Relaxed structures: Sc3CoAg2

Films of Sc3CoAg2 with (010) faces were cut to different thicknesses. Each has the bulk's composition, and bare surfaces. Indices refer to the conventional cell of the ordered crystal (Cmmm). On the tetragonal axes of the simpler crystal in which Co and Ag aren't told apart, (010) is of the type {110}. The in-plane lattice was held at the bulk's, and all atoms relaxed.

The (010) surface of Sc3CoAg2 (Cmmm), 6.8 Å film, relaxed in r2SCAN:
12
Lattice="6.8358 0 0 0 4.6311 0 0 0 17.7614" pbc="T T F"
Sc 1.539 0 6.469
Sc 5.296 0 6.469
Ag 3.418 2.316 6.71
Co 0 2.316 6.915
Ag 0 0 8.881
Ag 3.418 0 8.881
Sc 1.579 2.316 8.881
Sc 5.257 2.316 8.881
Co 0 2.316 10.847
Ag 3.418 2.316 11.051
Sc 1.539 0 11.292
Sc 5.296 0 11.292

The (010) surface of Sc3CoAg2 (Cmmm), 6.8 Å film, relaxed in PBEsol:
12
Lattice="6.7636 0 0 0 4.5932 0 0 0 17.7614" pbc="T T F"
Sc 1.534 0 6.494
Sc 5.229 0 6.494
Ag 3.382 2.297 6.724
Co 0 2.297 6.935
Ag 0 0 8.881
Ag 3.382 0 8.881
Sc 1.571 2.297 8.881
Sc 5.192 2.297 8.881
Co 0 2.297 10.826
Ag 3.382 2.297 11.037
Sc 1.534 0 11.267
Sc 5.229 0 11.267

The (010) surface of Sc3CoAg2 (Cmmm), 13.7 Å film, relaxed in r2SCAN:
24
Lattice="6.8358 0 0 0 4.6311 0 0 0 24.6067" pbc="T T F"
Sc 1.547 0 6.422
Sc 5.289 0 6.422
Ag 3.418 2.316 6.683
Co 0 2.316 6.923
Ag 0 0 8.787
Ag 3.418 0 8.769
Sc 1.581 2.316 8.863
Sc 5.254 2.316 8.863
Ag 3.418 2.316 11.136
Sc 1.536 0 11.237
Sc 5.3 0 11.237
Co 0 2.316 11.239
Co 0 0 13.368
Sc 1.536 2.316 13.37
Sc 5.3 2.316 13.37
Ag 3.418 0 13.47
Sc 1.581 0 15.744
Sc 5.254 0 15.744
Ag 0 2.316 15.82
Ag 3.418 2.316 15.837
Co 0 0 17.684
Ag 3.418 0 17.924
Sc 1.547 2.316 18.185
Sc 5.289 2.316 18.185

The (010) surface of Sc3CoAg2 (Cmmm), 13.7 Å film, relaxed in PBEsol:
24
Lattice="6.7636 0 0 0 4.5932 0 0 0 24.6067" pbc="T T F"
Sc 1.544 0 6.472
Sc 5.22 0 6.472
Ag 3.382 2.297 6.734
Co 0 2.297 6.974
Ag 0 0 8.805
Ag 3.382 0 8.798
Sc 1.572 2.297 8.899
Sc 5.192 2.297 8.899
Sc 1.52 0 11.245
Sc 5.244 0 11.245
Co 0 2.297 11.244
Ag 3.382 2.297 11.152
Co 0 0 13.363
Sc 1.52 2.297 13.362
Sc 5.244 2.297 13.362
Ag 3.382 0 13.455
Sc 1.572 0 15.708
Sc 5.192 0 15.708
Ag 0 2.297 15.802
Ag 3.382 2.297 15.809
Co 0 0 17.632
Ag 3.382 0 17.873
Sc 1.544 2.297 18.135
Sc 5.22 2.297 18.135

The (010) surface of Sc3CoAg2 (Cmmm), 20.5 Å film, relaxed in r2SCAN:
36
Lattice="6.8358 0 0 0 4.6311 0 0 0 31.4521" pbc="T T F"
Sc 1.547 0 6.386
Sc 5.288 0 6.386
Ag 3.418 2.316 6.642
Co 0 2.316 6.884
Ag 3.418 0 8.734
Ag 0 0 8.752
Sc 1.582 2.316 8.826
Sc 5.254 2.316 8.826
Ag 3.418 2.316 11.109
Sc 1.536 0 11.206
Sc 5.3 0 11.206
Co 0 2.316 11.2
Sc 1.54 2.316 13.331
Sc 5.296 2.316 13.331
Co 0 0 13.398
Ag 3.418 0 13.456
Sc 1.594 0 15.726
Sc 5.241 0 15.726
Ag 0 2.316 15.726
Ag 3.418 2.316 15.726
Ag 3.418 0 17.996
Co 0 0 18.054
Sc 1.54 2.316 18.121
Sc 5.296 2.316 18.121
Sc 1.536 0 20.246
Sc 5.3 0 20.246
Co 0 2.316 20.252
Ag 3.418 2.316 20.343
Sc 1.582 2.316 22.626
Sc 5.254 2.316 22.626
Ag 0 0 22.701
Ag 3.418 0 22.718
Co 0 2.316 24.568
Ag 3.418 2.316 24.81
Sc 1.547 0 25.066
Sc 5.288 0 25.066

The (010) surface of Sc3CoAg2 (Cmmm), 20.5 Å film, relaxed in PBEsol:
36
Lattice="6.7636 0 0 0 4.5932 0 0 0 31.4521" pbc="T T F"
Sc 1.544 0 6.467
Sc 5.22 0 6.467
Ag 3.382 2.297 6.726
Co 0 2.297 6.967
Ag 0 0 8.801
Ag 3.382 0 8.795
Sc 1.572 2.297 8.894
Sc 5.192 2.297 8.894
Sc 1.519 0 11.248
Sc 5.244 0 11.248
Co 0 2.297 11.236
Ag 3.382 2.297 11.154
Sc 1.525 2.297 13.35
Sc 5.239 2.297 13.35
Co 0 0 13.434
Ag 3.382 0 13.476
Sc 1.58 0 15.726
Sc 5.183 0 15.726
Ag 0 2.297 15.726
Ag 3.382 2.297 15.726
Co 0 0 18.018
Ag 3.382 0 17.976
Sc 1.525 2.297 18.102
Sc 5.239 2.297 18.102
Sc 1.519 0 20.204
Sc 5.244 0 20.204
Co 0 2.297 20.216
Ag 3.382 2.297 20.298
Sc 1.572 2.297 22.558
Sc 5.192 2.297 22.558
Ag 0 0 22.651
Ag 3.382 0 22.657
Co 0 2.297 24.485
Ag 3.382 2.297 24.726
Sc 1.544 0 24.985
Sc 5.22 0 24.985
